Hexagonal Ra2SrBr6 from first principles

This crystal was modelled from Ba2SrBr6 (P-62m) by replacing Ba by Ra.

How was it computed?
We optimised the atoms and lattice with plane-wave r2SCAN in our DFT code, keeping the symmetry. We then ran the hybrid HSE06 (our DFT code) on the result. For comparison we relaxed it with PBEsol (our DFT code) and the machine-learned potential PET-MAD-S 1.6.

Computing times, on virtual CPUs of a shared AMD EPYC server
Method | k-points | One run
r2SCAN (our DFT code) | 4×4×6 | 64 s on 1 CPU
PBEsol (our DFT code) | 4×4×6 | 41 s on 1 CPU
LAK (VASP) | 4×4×6 | not given
PBE0 (VASP) | 2×2×3 | not given
HSE06 (our DFT code) | 2×2×3 | 56 s on 1 CPU
HSE06+BSE (VASP) | 3×3×5 | not given
PET-MAD-S 1.6 | n/a | under 1 s on 1 CPU
One run is the wall time to compute the 9-atom cell from scratch, at fixed geometry with those k-points, plus any analysis of its bands, orbitals and charges, which differs between methods. The time of a method with +BSE in its name includes its semilocal bands and screening, but not the run whose gap it borrows.

Spin-orbit coupling is left out of the properties listed below, though the crystal holds Ra. The formation energy's elemental references include the Br2 molecule.

Where are the atoms?
The crystal is hexagonal, P-62m (No. 189), with a = 8.663 Å, c = 4.741 Å. Its sites are Br 3f (0, 0.2448, 0), 3g (0, 0.5944, 1/2); Sr 1b (0, 0, 1/2); Ra 2c (1/3, 2/3, 0).

What does the calculation predict?
Property | r2SCAN | HSE06 | PBEsol | PET-MAD-S 1.6
Band gap (eV) | 4.23 | 4.76 | 3.51 | n/a
Formation energy (eV/atom) | −2.596 | n/a | −2.326 | −2.563
Volume per atom (Å³) | 34.23 | n/a | 32.53 | 34.17
Mean static permittivity | 9.9 | n/a | 10.3 | n/a
Bulk modulus (GPa) | n/a | n/a | 33 | 31
Harmonic-mean electron mass (m_e) | 0.446 | n/a | 0.408 | n/a
Harmonic-mean hole mass (m_e) | 0.96 | n/a | 0.81 | n/a
Long-wavelength refractive index | 1.85 | n/a | 1.97 | n/a
Shear modulus (GPa) | n/a | n/a | 14 | 12
Debye temperature from elasticity (K) | n/a | n/a | 163 | 153
Highest TO phonon at Γ (cm⁻¹) | 141 | n/a | 141 | 138

In r2SCAN the gap is direct; the valence edge is mainly Br p. Excitons were added by the Bethe-Salpeter equation (HSE06+BSE, in VASP), on r2SCAN bands moved rigidly to the gap of HSE06. The equation's k-mesh and limited bands can put its refractive index 5% off, or 10% near the absorption edge. HSE06's gap is often 1 to 3 eV too narrow in a wide-gap crystal, and about 1 eV in a thin film, which puts the excitons too low by as much, and an index up to 15% too high. In HSE06+BSE, the mean refractive index at 589 nm is 2.03.

What is known of its stability?
At 0 K, r2SCAN finds no imaginary vibration at the zone centre.